Relaxed structures: PbGeBiAs

Biaxial strain was applied to PbGeBiAs in the (10-10) plane. Positive strain is tensile. Indices refer to the conventional cell of the ordered crystal (R3m). The atoms and the rest of the lattice relaxed, so that the only stress is the imposed one.

PbGeBiAs (R3m), unstable to distortion according to a learned potential, relaxed in rev-vdW-DF2 (VASP):
{"group": "R3m", "cell": {"a": 3.668, "c": 29.88}, "sites": [["As", "3a", 0, 0, 0.1263], ["Bi", "3a", 0, 0, 0.596], ["Ge", "3a", 0, 0, 0.5007], ["Pb", "3a", 0, 0, 0.027]]}

PbGeBiAs (R3m), unstable to distortion according to a learned potential, relaxed in LDA (CP2K):
{"group": "R3m", "cell": {"a": 3.59, "c": 29.209}, "sites": [["As", "3a", 0, 0, 0.1259], ["Bi", "3a", 0, 0, 0.5956], ["Ge", "3a", 0, 0, 0.5004], ["Pb", "3a", 0, 0, 0.0281]]}

PbGeBiAs (R3m), -1.5% biaxial strain in the (10-10) plane, relaxed in rev-vdW-DF2 (VASP):
{"group": "Cm", "cell": {"a": 6.415, "b": 3.613, "c": 10.049, "beta": 102.51}, "sites": [["As", "2a", 0.3728, 0.5, 0.6222], ["Bi", "2a", 0.4007, 0, 0.2098], ["Ge", "2a", 0.4998, 0, 0.4977], ["Pb", "2a", 0.4767, 0.5, 0.9204]]}

PbGeBiAs (R3m), -1.5% biaxial strain in the (10-10) plane, relaxed in LDA (CP2K):
{"group": "Cm", "cell": {"a": 6.278, "b": 3.536, "c": 9.828, "beta": 102.66}, "sites": [["As", "2a", 0.1265, 0, 0.377], ["Bi", "2a", 0.0991, 0.5, 0.7891], ["Ge", "2a", 0, 0.5, 0.5015], ["Pb", "2a", 0.0244, 0, 0.0825]]}

PbGeBiAs (R3m), -0.75% biaxial strain in the (10-10) plane, relaxed in rev-vdW-DF2 (VASP):
{"group": "Cm", "cell": {"a": 6.384, "b": 3.641, "c": 10.117, "beta": 102.29}, "sites": [["As", "2a", 0.3735, 0.5, 0.6217], ["Bi", "2a", 0.4019, 0, 0.2108], ["Ge", "2a", 0.4996, 0, 0.4978], ["Pb", "2a", 0.475, 0.5, 0.9197]]}

PbGeBiAs (R3m), -0.75% biaxial strain in the (10-10) plane, relaxed in LDA (CP2K):
{"group": "Cm", "cell": {"a": 6.248, "b": 3.563, "c": 9.89, "beta": 102.35}, "sites": [["As", "2a", 0.3738, 0.5, 0.6226], ["Bi", "2a", 0.4024, 0, 0.2119], ["Ge", "2a", 0.4998, 0, 0.4987], ["Pb", "2a", 0.474, 0.5, 0.9168]]}

PbGeBiAs (R3m), +0.75% biaxial strain in the (10-10) plane, relaxed in rev-vdW-DF2 (VASP):
{"group": "Cm", "cell": {"a": 6.323, "b": 3.696, "c": 10.249, "beta": 101.71}, "sites": [["As", "2a", 0.126, 0, 0.3793], ["Bi", "2a", 0.0942, 0.5, 0.7868], ["Ge", "2a", 0.0009, 0.5, 0.5018], ["Pb", "2a", 0.029, 0, 0.082]]}

PbGeBiAs (R3m), +0.75% biaxial strain in the (10-10) plane, relaxed in LDA (CP2K):
{"group": "Cm", "cell": {"a": 6.189, "b": 3.617, "c": 10.015, "beta": 101.67}, "sites": [["As", "2a", 0.1258, 0, 0.3783], ["Bi", "2a", 0.0936, 0.5, 0.7857], ["Ge", "2a", 0.0005, 0.5, 0.5009], ["Pb", "2a", 0.0302, 0, 0.0851]]}
